Monoclinic Sb2Ti4O11 from first principles

This crystal was built from Bi2Ti4O11 (C2/m) by replacing Bi by Sb.

Method
Structure relaxed by HSE06 in our DFT code. Also run on that structure: AM05+U (VASP; U = 3 eV on Ti d). Relaxed separately: r2SCAN (our DFT code).

Computing times, on virtual CPUs of a shared AMD EPYC server
Method | k-points | One run
HSE06 (our DFT code) | 4×4×4 | 79 s on 2 CPUs
r2SCAN (our DFT code) | 6×6×6 | 1.8 min on 1 CPU
AM05+U (VASP) | 6×6×6 | not given
mBJ (VASP) | 6×6×6 | not given
One run is the wall time to compute the 17-atom cell from scratch, at fixed geometry with those k-points, plus any analysis of its bands, orbitals and charges, which differs between methods. Semilocal runs correct the energies, forces and stresses of HSE06 (our DFT code) for a coarse k-mesh, and a single run's time leaves them out.

A machine-learned potential finds that this structure, once disturbed, distorts and gains at least 22 meV per atom. Spin-orbit coupling is left out of the properties listed below, though the crystal holds Sb. The HSE06 k-mesh is coarse, which can put its gap about 0.05 eV off.

Structure
data_Sb2Ti4O11
_symmetry_space_group_name_H-M 'C2/m'
_symmetry_Int_Tables_number 12
_cell_length_a 14.824
_cell_length_b 3.719
_cell_length_c 10.166
_cell_angle_alpha 90
_cell_angle_beta 133.19
_cell_angle_gamma 90
loop_
_atom_site_label
_atom_site_fract_x
_atom_site_fract_y
_atom_site_fract_z
O1 0 0 0
O2 0.0662 0 0.4588
O3 0.8712 0 0.1016
O4 0.2121 0 0.3761
O5 0.7025 0 0.1615
O6 0.3558 0 0.2851
Ti1 0.119 0 0.7083
Ti2 0.1592 0 0.1009
Sb1 0.3817 0 0.6183

Properties
Property | Method and value
Band gap (eV) | HSE06 gives 3.15, r2SCAN gives 2.20, AM05+U gives 2.24
Formation energy (eV/atom) | HSE06 gives −2.581, r2SCAN gives −2.711
Volume per atom (Å³) | HSE06 gives 12.02, r2SCAN gives 12.08
Harmonic-mean electron mass (m_e) | r2SCAN gives 1.454
Harmonic-mean hole mass (m_e) | r2SCAN gives 2.43

In HSE06 the gap is indirect.

Stability
At 0 K, HSE06 finds it unstable, with imaginary vibration at the zone centre (down to 168i cm⁻¹).